Hg3S2Se (P-3m1)

Hg3S2Se was modelled from Pb3S2Se (P-3m1; itself made from PbS by substitution) by replacing Pb by Hg.

Method
Structure relaxed by PBEsol in a DFT program. Relaxed separately: the machine-learned potential MACE-MPA-0.

Computing times, on virtual CPUs of a shared Intel Xeon (Granite Rapids) server
Method | k-points | One run
PBEsol | 10×10×4 | 42 s on 1 CPU
r2SCAN+rVV10 | 10×10×4 | 1.8 min on 1 CPU
MACE-MPA-0 | n/a | under 1 s on 1 CPU
One run is the wall time to compute the 6-atom cell from scratch, at fixed geometry with those k-points, plus any analysis of its bands, orbitals and charges, which differs between methods.

A machine-learned potential finds that this structure, once disturbed, distorts and gains at least 162 meV per atom. The density of states is a broadened average over interpolated bands, and can be 20% or more from the value at the Fermi level itself. The formation energy's elemental references include the S8 molecule.

Structure
data_Hg3S2Se
_symmetry_space_group_name_H-M 'P-3m1'
_symmetry_Int_Tables_number 164
_cell_length_a 3.902
_cell_length_b 3.902
_cell_length_c 9.595
_cell_angle_alpha 90
_cell_angle_beta 90
_cell_angle_gamma 120
loop_
_atom_site_label
_atom_site_fract_x
_atom_site_fract_y
_atom_site_fract_z
S1 0.3333 0.6667 0.3375
Se1 0 0 0
Hg1 0.6667 0.3333 0.1761
Hg2 0 0 0.5

Properties
Formation energy (eV/atom): PBEsol gives −0.087, MACE-MPA-0 gives 0.005
Volume per atom (Å³): PBEsol gives 21.08, MACE-MPA-0 gives 22.80
Density of states at E_F (states/eV per atom): PBEsol gives 0.45
Highest phonon at Γ (cm⁻¹): PBEsol gives 211, MACE-MPA-0 gives 197

It has no band gap in PBEsol, and the states at the Fermi level are mainly S p and Se p. With 14×14×5 k-points in place of 10×10×4, PBEsol gives a density of states at E_F of 0.50 states/eV per atom.

Stability
At 0 K, PBEsol finds it unstable, with imaginary vibration at the zone centre (down to 102i cm⁻¹).